Crystal record: TiNbP2 (P-3m1)

This crystal was modelled from TiWP2 (P-3m1) by replacing W by Nb.

r2SCAN: meta-GGA DFT (our DFT code), gave the structure
HSE06: hybrid DFT (our DFT code), relaxed for itself

Computing times, on virtual CPUs of a shared AMD EPYC server
Method | k-points | One run
r2SCAN (our DFT code) | 13×13×5 | 26 s on 1 CPU
MS2 (GPAW) | 13×13×5 | not given
HSE06 (our DFT code) | 11×11×4 | 41 s on 2 CPUs
HISS (our DFT code) | 11×11×4 | 40 s on 2 CPUs
RPA@r2SCAN (VASP) | n/a | not given
PBEsol+DMFT (w2dynamics) | 18×18×8 | not given
One run is the wall time to compute the 4-atom cell from scratch, at fixed geometry with those k-points, plus any analysis of its bands, orbitals and charges, which differs between methods. The RPA's time for a cell covers about twenty starts of its program, on the primitive cell and several k-meshes, which count as one run. DMFT's k-points and times are for primitive cells, which can have fewer atoms, and one run covers its bands and all the iterations of its loop.

The formation energy's elemental references include orthorhombic P. The plasma energy is the unscreened one, from the bands' slopes on the Fermi surface, which was sampled on a fine grid of its own, and not on the k-mesh. It is not the plasmon's energy, which is shifted by transitions between bands. Among metals that have been measured, Drude fits to optical data mostly come within 10% of such values for simple and noble metals. They are up to about 40% lower for transition metals and their compounds, and lower still for strongly correlated ones. The mean over directions is a root mean square. The resistivity is only the part that phonons cause in a perfect, ordered crystal, by the Boltzmann equation with harmonic phonons and no thermal expansion. In tests, half of 74 compounds measured 1.1 to 2 times r2SCAN's value, or 1.2 to 2.1 times PBEsol's, in part from their defects. A quarter measured more, carbides often several times as much, and a few about a third less than was computed. The mean over directions is the inverse of the mean conductivity, and is near a polycrystal's value. HSE06 tends to make a metal's bands too wide and its moments too large, so a GGA is often nearer to measurement.

The crystal is trigonal (P-3m1). Its primitive cell in fractional coordinates:
a, b, c = 3.411, 3.411, 6.322 Å; α, β, γ = 90°, 90°, 120°
P 0.3333 0.6667 0.2445
P 0.6667 0.3333 0.7555
Ti 0 0 0
Nb 0 0 0.5

At 0 K, r2SCAN finds no imaginary vibration in a supercell of 200 atoms. The RPA's numerical error is about 5 meV per atom in a crystal with a clear gap and 15 in one without, or at times three times that, so it doesn't resolve smaller differences. In RPA@r2SCAN (VASP), at the r2SCAN geometry, this crystal's formation energy from the elements is −1.050 eV/atom.

Property | Method and value
Formation energy (eV/atom) | r2SCAN gives −1.117, HSE06 gives −1.134
Volume per atom (Å³) | r2SCAN gives 15.92, HSE06 gives 15.49
Resistivity from phonons at 300 K (mean over directions), in μΩ cm | r2SCAN gives 37.0
Drude plasma energy (mean over directions), in eV | r2SCAN gives 4.07

It has no band gap in r2SCAN, and the states at the Fermi level are mainly Ti d and Nb d. It has none in HSE06 or HISS either. PBEsol in our DFT code disagrees on the resistivity from phonons at 300 K (mean over directions), giving 27.7 μΩ cm. Dynamical mean-field theory (PBEsol+DMFT in w2dynamics; U = 3 eV and J = 0.48 eV on Nb d; U = 3.7 eV and J = 0.57 eV on Ti d; a static U of 2 eV on P p) describes the paramagnet at 600 K. Such results depend on U and J, and some true Mott insulators stay metals. The paramagnet is a Fermi liquid. It has a mass enhancement of 1.2 and no large unscreened d moment.